Relaxed structures: B5AlN6

A uniaxial stress strained B5AlN6 along [0001]. Positive strain is tensile. Indices refer to the conventional cell of the ordered crystal (R3). The atoms and the rest of the lattice relaxed, so that the only stress is the imposed one.

B5AlN6 (R3), -1% uniaxial strain along [0001], relaxed in PBE (VASP):
{"group": "R3", "cell": {"a": 4.62, "c": 12.918}, "sites": [["Al", "3a", 0, 0, 0.3262], ["B", "3a", 0, 0, 0.0005], ["B", "3a", 0, 0, 0.6649], ["B", "9b", 0.0152, 0.3342, 0.5017], ["N", "3a", 0, 0, 0.1297], ["N", "3a", 0, 0, 0.4662], ["N", "3a", 0, 0, 0.7895], ["N", "9b", 0.0466, 0.3362, 0.6226]]}

B5AlN6 (R3), +1% uniaxial strain along [0001], relaxed in PBE (VASP):
{"group": "R3", "cell": {"a": 4.608, "c": 13.179}, "sites": [["Al", "3a", 0, 0, 0.3291], ["B", "3a", 0, 0, 0.6641], ["B", "3a", 0, 0, 0.9991], ["B", "9b", 0.0131, 0.3345, 0.5017], ["N", "3a", 0, 0, 0.1293], ["N", "3a", 0, 0, 0.4671], ["N", "3a", 0, 0, 0.7896], ["N", "9b", 0.0444, 0.3361, 0.6222]]}

B5AlN6 (R3), +2% uniaxial strain along [0001], relaxed in PBE (VASP):
{"group": "R3", "cell": {"a": 4.603, "c": 13.309}, "sites": [["Al", "3a", 0, 0, 0.3304], ["B", "3a", 0, 0, 0.6637], ["B", "3a", 0, 0, 0.9983], ["B", "9b", 0.0121, 0.3346, 0.5017], ["N", "3a", 0, 0, 0.1293], ["N", "3a", 0, 0, 0.4675], ["N", "3a", 0, 0, 0.7897], ["N", "9b", 0.0435, 0.3361, 0.622]]}

B5AlN6 (R3), +2% uniaxial strain along [0001], other dimensions held, relaxed in PBE (VASP):
{"group": "R3", "cell": {"a": 4.614, "c": 13.309}, "sites": [["Al", "3a", 0, 0, 0.6698], ["B", "3a", 0, 0, 0.0017], ["B", "3a", 0, 0, 0.3363], ["B", "9b", 0.0012, 0.3456, 0.8316], ["N", "3a", 0, 0, 0.2103], ["N", "3a", 0, 0, 0.5326], ["N", "3a", 0, 0, 0.8707], ["N", "9b", 0.0027, 0.3769, 0.7113]]}
